Crystal record: AgScF4 (R-3m)

This crystal was derived from CuGaF4 (R-3m; itself made from CdF2 by substitution) by replacing Ga by Sc, then replacing Cu by Ag.

PBE: plane-wave DFT (VASP), gave the structure
SevenNet-l3i5: machine-learned potential, relaxed for itself
rSCAN: meta-GGA DFT (GPAW), at the PBE geometry

Computing times, on virtual CPUs of a shared server
Method | k-points | One run
PBE (VASP) | 8×8×8 | not given
rSCAN (GPAW) | 8×8×8 | 18 min on 2 CPUs
SevenNet-l3i5 | n/a | under 1 s on 1 CPU
One run is the wall time to compute the 6-atom cell from scratch, at fixed geometry with those k-points, plus any analysis of its bands, orbitals and charges, which differs between methods.

A machine-learned potential finds that this structure, once disturbed, distorts and gains at least 25 meV per atom.

The crystal is trigonal (R-3m). Its primitive cell in POSCAR format:
AgScF4
1.0
-1.8954 3.283 0
1.8954 3.283 0
-1.8954 -1.0943 -6.6008
F Ag Sc
4 1 1
Direct
0.398 0.204 0.806
0.1443 0.7113 0.567
0.8557 0.2887 0.433
0.602 0.796 0.194
0 0 0
0.5 0 0.5

Sc has 8 F at 2.02 to 2.23 Å; Ag has 8 F at 2.54 to 2.86 Å.

Property | Method and value
Band gap (eV) | PBE gives 2.48, rSCAN gives 2.87
Formation energy (eV/atom) | PBE gives −2.884, SevenNet-l3i5 gives −2.945
Volume per atom (Å³) | PBE gives 13.69, SevenNet-l3i5 gives 13.85
Bulk modulus (GPa) | SevenNet-l3i5 gives 72
Harmonic-mean electron mass (m_e) | PBE gives 0.653
Shear modulus (GPa) | SevenNet-l3i5 gives 14
Highest TO phonon at Γ (cm⁻¹) | SevenNet-l3i5 gives 456

In PBE the gap is indirect; the valence edge is mainly Ag d; the conduction edge is mainly Ag s.

At 0 K, local-orbital PBE in the program SIESTA finds no imaginary vibration at the zone centre, though SevenNet-l3i5 finds it unstable, with imaginary vibration in a supercell of 24 atoms (down to 56i cm⁻¹).